Relaxed structures: GdVO4

A uniaxial stress strained GdVO4 along [110]. Positive strain is tensile. The atoms and the rest of the lattice relaxed, so that the only stress is the imposed one.

GdVO4 (I41/amd), +0.5% uniaxial strain along [110], spin-polarized, relaxed in PBEsol (VASP):
{"group": "Fddd", "origin": 2, "cell": {"a": 6.298, "b": 10.128, "c": 10.219}, "sites": [["Gd", "8b", 0.125, 0.125, 0.625], ["O", "32h", 0.0483, 0.283, 0.4663], ["V", "8a", 0.125, 0.125, 0.125]]}

GdVO4 (I41/amd), +1% uniaxial strain along [110], spin-polarized, relaxed in PBEsol (VASP):
{"group": "Fddd", "origin": 2, "cell": {"a": 6.296, "b": 10.087, "c": 10.27}, "sites": [["Gd", "8b", 0.125, 0.125, 0.625], ["O", "32h", 0.0483, 0.2827, 0.4659], ["V", "8a", 0.125, 0.125, 0.125]]}

GdVO4 (I41/amd), +1.5% uniaxial strain along [110], spin-polarized, relaxed in PBEsol (VASP):
{"group": "Fddd", "origin": 2, "cell": {"a": 6.294, "b": 10.047, "c": 10.321}, "sites": [["Gd", "8b", 0.125, 0.125, 0.625], ["O", "32h", 0.0483, 0.2823, 0.4655], ["V", "8a", 0.125, 0.125, 0.125]]}

GdVO4 (I41/amd), +1.5% uniaxial strain along [110], other dimensions held, spin-polarized, relaxed in PBEsol (VASP):
{"group": "Fddd", "origin": 2, "cell": {"a": 6.3, "b": 10.168, "c": 10.321}, "sites": [["Gd", "8b", 0.125, 0.125, 0.625], ["O", "32h", 0.0484, 0.2832, 0.4656], ["V", "8a", 0.125, 0.125, 0.125]]}
